Trigonal GeYGa3Te7 from first principles

This crystal was built from GeBiSb3Te7 (P3m1; itself made from GeSb4Te7 by substitution) by replacing Sb by Ga, then replacing Bi by Y.

Method
Structure relaxed by r2SCAN+rVV10 in our DFT code. Also run on that structure: rev-vdW-DF2 (VASP). Relaxed separately: rVV10 (our DFT code).

Computing times, on virtual CPUs of a shared Intel Xeon (Granite Rapids) server
Method | k-points | One run
r2SCAN+rVV10 (our DFT code) | 9×9×2 | 2.4 min on 4 CPUs
r2SCAN+rVV10 (VASP) | 9×9×2 | not given
rVV10 (our DFT code) | 9×9×2 | 4.5 min on 1 CPU
rev-vdW-DF2 (VASP) | 9×9×2 | not given
One run is the wall time to compute the 12-atom cell from scratch, at fixed geometry with those k-points, plus any analysis of its bands, orbitals and charges, which differs between methods.

A machine-learned potential finds that this structure, once disturbed, distorts and gains at least 41 meV per atom. The density of states is a broadened average over interpolated bands, and can be 20% or more from the value at the Fermi level itself.

Structure
The crystal is trigonal (P3m1). Its primitive cell in extended XYZ format, in Å:
12
Lattice="-2.0501 3.5509 0 -2.0501 -3.5509 0 0 0 23.5121" pbc="T T T"
Ge 0 0 11.803
Ga -2.05 1.184 15.428
Ga -2.05 1.184 21.352
Ga -2.05 -1.184 8.149
Te -2.05 1.184 3.644
Te -2.05 -1.184 20.023
Te 0 0 6.832
Te -2.05 -1.184 13.483
Te -2.05 1.184 10.135
Te 0 0 23.324
Te 0 0 16.771
Y -2.05 -1.184 1.885

Properties
Property | r2SCAN+rVV10 | rVV10 | rev-vdW-DF2
Formation energy (eV/atom) | −0.455 | −0.373 | n/a
Volume per atom (Å³) | 28.53 | 29.94 | n/a
Density of states within 0.4 eV of E_F (states/eV per atom) | 0.31 | 0.46 | 0.38

It has no band gap in r2SCAN+rVV10.